Relaxed structures: MgInAlO4

Hydrostatic pressure was applied to MgInAlO4. The atoms and the lattice relaxed at each pressure.

MgInAlO4 (R3m), at 1.5 GPa, relaxed in PBE (VASP):
{"group": "R3m", "cell": {"a": 3.306, "c": 25.318}, "sites": [["Al", "3a", 0, 0, 0.7881], ["In", "3a", 0, 0, 0.0034], ["Mg", "3a", 0, 0, 0.215], ["O", "3a", 0, 0, 0.1231], ["O", "3a", 0, 0, 0.2939], ["O", "3a", 0, 0, 0.7144], ["O", "3a", 0, 0, 0.8621]]}

MgInAlO4 (R3m), at 3 GPa, relaxed in PBE (VASP):
{"group": "R3m", "cell": {"a": 3.296, "c": 25.242}, "sites": [["Al", "3a", 0, 0, 0.7882], ["In", "3a", 0, 0, 0.0034], ["Mg", "3a", 0, 0, 0.215], ["O", "3a", 0, 0, 0.1231], ["O", "3a", 0, 0, 0.2938], ["O", "3a", 0, 0, 0.7144], ["O", "3a", 0, 0, 0.8622]]}

MgInAlO4 (R3m), at 4.5 GPa, relaxed in PBE (VASP):
{"group": "R3m", "cell": {"a": 3.286, "c": 25.168}, "sites": [["Al", "3a", 0, 0, 0.2118], ["In", "3a", 0, 0, 0.9967], ["Mg", "3a", 0, 0, 0.785], ["O", "3a", 0, 0, 0.1377], ["O", "3a", 0, 0, 0.2856], ["O", "3a", 0, 0, 0.7063], ["O", "3a", 0, 0, 0.8769]]}
